Trigonal In5Ga2AsSb6 from first principles

The starting structure is that of InSb (F-43m), with 1/7 of the Sb replaced by As and 2/7 of the In replaced by Ga in one ordered arrangement.

Structure relaxed by r2SCAN in the program VASP. Also run on that structure: the hybrid revPBE0 (VASP). Relaxed separately: PBEsol (VASP) and the machine-learned potential PET-OMat-S.

Computing times, on virtual CPUs of a shared Intel Xeon server
Method | k-points | One run
r2SCAN (VASP) | 7×7×7 | 4.7 min on 16 CPUs
PBEsol (VASP) | 7×7×7 | 3.8 min on 12 CPUs
TASK (VASP) | 7×7×7 | 21 min on 8 CPUs
HSE06 (VASP) | 4×4×4 | 2.1 h on 16 CPUs
revPBE0 (VASP) | 4×4×4 | 65 min on 16 CPUs
PET-OMat-S | n/a | under 1 s on 1 CPU
One run is the wall time to compute the 14-atom cell from scratch, at fixed geometry with those k-points, plus any analysis of its bands, orbitals and charges, which differs between methods.

Spin-orbit coupling is left out of the properties listed below, though the crystal holds Sb. revPBE0 is a global hybrid on revPBE. revPBE0 typically makes a semiconductor's gap 0.6 eV too wide.

The crystal is trigonal (R3m). Its primitive cell in extended XYZ format, in Å:
14
Lattice="-4.5086 0 0 2.2543 -3.9046 0 2.2543 1.3015 25.7982" pbc="T T T"
Ga -2.254 -1.302 7.125
Ga 0 -2.603 3.647
As 0 -2.603 1.179
In 0 0 0.39
In 0 0 22.327
In 2.254 -1.302 18.476
In 0 -2.603 14.624
In 0 0 10.775
Sb 0 -2.603 23.345
Sb 0 0 19.498
Sb 2.254 -1.302 15.649
Sb 0 -2.603 11.801
Sb 0 0 7.942
Sb -2.254 -1.302 4.462

At 0 K, PET-OMat-S finds no imaginary vibration in a supercell of 56 atoms.

Method | Band gap (eV) | Formation energy (eV/atom) | Volume per atom (Å³) | Bulk modulus (GPa)
r2SCAN | 0.00 | −0.240 | 32.44 | n/a
PBEsol | 0.00 | −0.086 | 31.97 | n/a
PET-OMat-S | n/a | −0.122 | 33.67 | 38
revPBE0 | 0.56 | n/a | n/a | n/a

It has no band gap in r2SCAN.